Computed properties of BaSrSn4O6 (Amm2)

BaSrSn4O6 was modelled from BaSn2O3 (Cmcm) by replacing 50% of the Ba by Sr in an ordered pattern.

HSE06: hybrid DFT (VASP), gave the structure
r2SCAN: meta-GGA DFT (VASP), relaxed for itself
MACE-MPA-0: machine-learned potential, relaxed for itself

Computing times, on virtual CPUs of a shared Intel Xeon server
Method | k-points | One run
HSE06 (VASP) | 3×3×2 | 10 min on 16 CPUs
r2SCAN (VASP) | 5×5×3 | 3.9 min on 4 CPUs
SCAN (VASP) | 5×5×3 | 4 min on 4 CPUs
HSEsol (VASP) | 3×3×2 | 6.1 min on 16 CPUs
MACE-MPA-0 | n/a | under 1 s on 1 CPU
One run is the wall time to compute the 12-atom cell from scratch, at fixed geometry with those k-points, plus any analysis of its bands, orbitals and charges, which differs between methods. Semilocal runs correct the energies, forces and stresses of HSE06 (VASP) for a coarse k-mesh, and a single run's time leaves them out.

The HSE06 k-mesh is coarse, which can put its gap about 0.05 eV off.

Orthorhombic, Amm2 (No. 38), with a = 7.972 Å, b = 6.169 Å, c = 9.687 Å
O 2a (0, 0, 0.274), 2b (1/2, 0, 0.700), 8f (0.235, 0.279, 0.002)
Sn 4c (0.246, 0, 0.666), 4c (0.244, 0, 0.338)
Sr 2a (0, 0, 0.007)
Ba 2b (1/2, 0, 0.003)

Ba has 5 O at 2.72 to 2.93 Å; Sr has 5 O at 2.54 to 2.59 Å; Sn has 3 O at 2.04 to 2.10 Å.

Band gap (eV): HSE06 gives 1.20, r2SCAN gives 0.83
Formation energy (eV/atom): HSE06 gives −1.850, r2SCAN gives −1.997, MACE-MPA-0 gives −1.953
Volume per atom (Å³): HSE06 gives 19.85, r2SCAN gives 19.80, MACE-MPA-0 gives 20.58
Bulk modulus (GPa): MACE-MPA-0 gives 35
Harmonic-mean electron mass (m_e): HSE06 gives 0.229, r2SCAN gives 0.214
Harmonic-mean hole mass (m_e): HSE06 gives 0.31, r2SCAN gives 0.31

In HSE06 the gap is indirect; the valence edge is mainly Sn s, Sn p and O p. PBEsol in the program VASP disagrees on the band gap, giving 0.46 eV. VdW-DF2 in the program VASP disagrees on the harmonic-mean electron mass, giving 0.331 m_e.

At 0 K, MACE-MPA-0 finds no imaginary vibration in a supercell of 48 atoms.